Relaxed structures: NbV3Mo2Si2

A uniaxial stress strained NbV3Mo2Si2 along [010]. Positive strain is tensile. Indices refer to the conventional cell of the ordered crystal (Pmm2). On the tetragonal axes of the simpler crystal in which Nb and V aren't told apart, [010] is of the type <001>. The atoms and the rest of the lattice relaxed, so that the only stress is the imposed one.

NbV3Mo2Si2 (Pmm2), relaxed in HISS:
{"group": "Pmm2", "cell": {"a": 4.75, "b": 4.863, "c": 4.766}, "sites": [["Mo", "2h", 0.5, 0.2513, 0.5008], ["Nb", "1a", 0, 0, 0.249], ["Si", "1b", 0, 0.5, 0.5067], ["Si", "1c", 0.5, 0, 0.9932], ["V", "1a", 0, 0, 0.7495], ["V", "2f", 0.2507, 0.5, 0]]}

NbV3Mo2Si2 (Pmm2), relaxed in HSE06:
{"group": "Pmm2", "cell": {"a": 4.764, "b": 4.875, "c": 4.774}, "sites": [["Mo", "2h", 0.5, 0.2511, 0.4999], ["Nb", "1a", 0, 0, 0.2492], ["Si", "1b", 0, 0.5, 0.5078], ["Si", "1c", 0.5, 0, 0.9916], ["V", "1a", 0, 0, 0.7507], ["V", "2f", 0.2489, 0.5, 0.0004]]}

NbV3Mo2Si2 (Pmm2), +0.5% uniaxial strain along [010], relaxed in r2SCAN:
{"group": "Pmm2", "cell": {"a": 4.785, "b": 4.918, "c": 4.784}, "sites": [["Mo", "2h", 0.5, 0.2514, 0.5], ["Nb", "1a", 0, 0, 0.2497], ["Si", "1b", 0, 0.5, 0.5067], ["Si", "1c", 0.5, 0, 0.992], ["V", "1a", 0, 0, 0.7507], ["V", "2f", 0.2505, 0.5, 0.0005]]}

NbV3Mo2Si2 (Pmm2), +0.5% uniaxial strain along [010], relaxed in PBEsol:
{"group": "Pmm2", "cell": {"a": 4.754, "b": 4.893, "c": 4.758}, "sites": [["Mo", "2h", 0.5, 0.2514, 0.4999], ["Nb", "1a", 0, 0, 0.2497], ["Si", "1b", 0, 0.5, 0.5069], ["Si", "1c", 0.5, 0, 0.9919], ["V", "1a", 0, 0, 0.7506], ["V", "2f", 0.2506, 0.5, 0.0005]]}

NbV3Mo2Si2 (Pmm2), +0.5% uniaxial strain along [010], relaxed in HISS:
{"group": "Pmm2", "cell": {"a": 4.746, "b": 4.888, "c": 4.76}, "sites": [["Mo", "2h", 0.5, 0.2514, 0.5009], ["Nb", "1a", 0, 0, 0.2493], ["Si", "1b", 0, 0.5, 0.5062], ["Si", "1c", 0.5, 0, 0.9931], ["V", "1a", 0, 0, 0.7495], ["V", "2f", 0.2509, 0.5, 0.0001]]}

NbV3Mo2Si2 (Pmm2), +0.5% uniaxial strain along [010], relaxed in HSE06:
{"group": "Pmm2", "cell": {"a": 4.76, "b": 4.9, "c": 4.768}, "sites": [["Mo", "2h", 0.5, 0.2512, 0.4999], ["Nb", "1a", 0, 0, 0.2495], ["Si", "1b", 0, 0.5, 0.5075], ["Si", "1c", 0.5, 0, 0.9916], ["V", "1a", 0, 0, 0.7507], ["V", "2f", 0.249, 0.5, 0.0005]]}

NbV3Mo2Si2 (Pmm2), +1% uniaxial strain along [010], relaxed in r2SCAN:
{"group": "Pmm2", "cell": {"a": 4.78, "b": 4.943, "c": 4.778}, "sites": [["Mo", "2h", 0.5, 0.2515, 0.5], ["Nb", "1a", 0, 0, 0.25], ["Si", "1b", 0, 0.5, 0.5063], ["Si", "1c", 0.5, 0, 0.992], ["V", "1a", 0, 0, 0.7506], ["V", "2f", 0.2506, 0.5, 0.0005]]}

NbV3Mo2Si2 (Pmm2), +1% uniaxial strain along [010], relaxed in PBEsol:
{"group": "Pmm2", "cell": {"a": 4.749, "b": 4.918, "c": 4.753}, "sites": [["Mo", "2h", 0.5, 0.2515, 0.4999], ["Nb", "1a", 0, 0, 0.2501], ["Si", "1b", 0, 0.5, 0.5065], ["Si", "1c", 0.5, 0, 0.9919], ["V", "1a", 0, 0, 0.7505], ["V", "2f", 0.2508, 0.5, 0.0006]]}

NbV3Mo2Si2 (Pmm2), +1% uniaxial strain along [010], relaxed in HISS:
{"group": "Pmm2", "cell": {"a": 4.741, "b": 4.913, "c": 4.754}, "sites": [["Mo", "2h", 0.5, 0.2514, 0.501], ["Nb", "1a", 0, 0, 0.2495], ["Si", "1b", 0, 0.5, 0.5057], ["Si", "1c", 0.5, 0, 0.9931], ["V", "1a", 0, 0, 0.7494], ["V", "2f", 0.251, 0.5, 0.0002]]}

NbV3Mo2Si2 (Pmm2), +1% uniaxial strain along [010], relaxed in HSE06:
{"group": "Pmm2", "cell": {"a": 4.755, "b": 4.924, "c": 4.762}, "sites": [["Mo", "2h", 0.5, 0.2512, 0.5], ["Nb", "1a", 0, 0, 0.2497], ["Si", "1b", 0, 0.5, 0.5071], ["Si", "1c", 0.5, 0, 0.9916], ["V", "1a", 0, 0, 0.7506], ["V", "2f", 0.2491, 0.5, 0.0005]]}

NbV3Mo2Si2 (Pmm2), +1.5% uniaxial strain along [010], relaxed in r2SCAN:
{"group": "Pmm2", "cell": {"a": 4.775, "b": 4.967, "c": 4.772}, "sites": [["Mo", "2h", 0.5, 0.2515, 0.5001], ["Nb", "1a", 0, 0, 0.2503], ["Si", "1b", 0, 0.5, 0.506], ["Si", "1c", 0.5, 0, 0.9919], ["V", "1a", 0, 0, 0.7505], ["V", "2f", 0.2508, 0.5, 0.0006]]}

NbV3Mo2Si2 (Pmm2), +1.5% uniaxial strain along [010], relaxed in PBEsol:
{"group": "Pmm2", "cell": {"a": 4.743, "b": 4.942, "c": 4.748}, "sites": [["Mo", "2h", 0.5, 0.2515, 0.4999], ["Nb", "1a", 0, 0, 0.2504], ["Si", "1b", 0, 0.5, 0.5061], ["Si", "1c", 0.5, 0, 0.9918], ["V", "1a", 0, 0, 0.7505], ["V", "2f", 0.251, 0.5, 0.0007]]}

NbV3Mo2Si2 (Pmm2), +1.5% uniaxial strain along [010], relaxed in HISS:
{"group": "Pmm2", "cell": {"a": 4.738, "b": 4.937, "c": 4.748}, "sites": [["Mo", "2h", 0.5, 0.2515, 0.501], ["Nb", "1a", 0, 0, 0.2497], ["Si", "1b", 0, 0.5, 0.5053], ["Si", "1c", 0.5, 0, 0.993], ["V", "1a", 0, 0, 0.7493], ["V", "2f", 0.2512, 0.5, 0.0003]]}

NbV3Mo2Si2 (Pmm2), +1.5% uniaxial strain along [010], relaxed in HSE06:
{"group": "Pmm2", "cell": {"a": 4.75, "b": 4.948, "c": 4.757}, "sites": [["Mo", "2h", 0.5, 0.2513, 0.5], ["Nb", "1a", 0, 0, 0.25], ["Si", "1b", 0, 0.5, 0.5067], ["Si", "1c", 0.5, 0, 0.9916], ["V", "1a", 0, 0, 0.7505], ["V", "2f", 0.2492, 0.5, 0.0006]]}

NbV3Mo2Si2 (Pmm2), +1.5% uniaxial strain along [010], other dimensions held, relaxed in r2SCAN:
{"group": "Pmm2", "cell": {"a": 4.791, "b": 4.967, "c": 4.789}, "sites": [["Mo", "2h", 0.5, 0.2515, 0.5], ["Nb", "1a", 0, 0, 0.2502], ["Si", "1b", 0, 0.5, 0.5061], ["Si", "1c", 0.5, 0, 0.9919], ["V", "1a", 0, 0, 0.7506], ["V", "2f", 0.2507, 0.5, 0.0006]]}

NbV3Mo2Si2 (Pmm2), +1.5% uniaxial strain along [010], other dimensions held, relaxed in PBEsol:
{"group": "Pmm2", "cell": {"a": 4.76, "b": 4.942, "c": 4.764}, "sites": [["Mo", "2h", 0.5, 0.2515, 0.4999], ["Nb", "1a", 0, 0, 0.2503], ["Si", "1b", 0, 0.5, 0.5062], ["Si", "1c", 0.5, 0, 0.9919], ["V", "1a", 0, 0, 0.7505], ["V", "2f", 0.2509, 0.5, 0.0006]]}

NbV3Mo2Si2 (Pmm2), +1.5% uniaxial strain along [010], other dimensions held, relaxed in HISS:
{"group": "Pmm2", "cell": {"a": 4.75, "b": 4.937, "c": 4.767}, "sites": [["Mo", "2h", 0.5, 0.2515, 0.5011], ["Nb", "1a", 0, 0, 0.2497], ["Si", "1b", 0, 0.5, 0.5053], ["Si", "1c", 0.5, 0, 0.9931], ["V", "1a", 0, 0, 0.7493], ["V", "2f", 0.2512, 0.5, 0.0002]]}

NbV3Mo2Si2 (Pmm2), +1.5% uniaxial strain along [010], other dimensions held, relaxed in HSE06:
{"group": "Pmm2", "cell": {"a": 4.764, "b": 4.948, "c": 4.775}, "sites": [["Mo", "2h", 0.5, 0.2513, 0.5], ["Nb", "1a", 0, 0, 0.2499], ["Si", "1b", 0, 0.5, 0.5068], ["Si", "1c", 0.5, 0, 0.9916], ["V", "1a", 0, 0, 0.7505], ["V", "2f", 0.2491, 0.5, 0.0006]]}
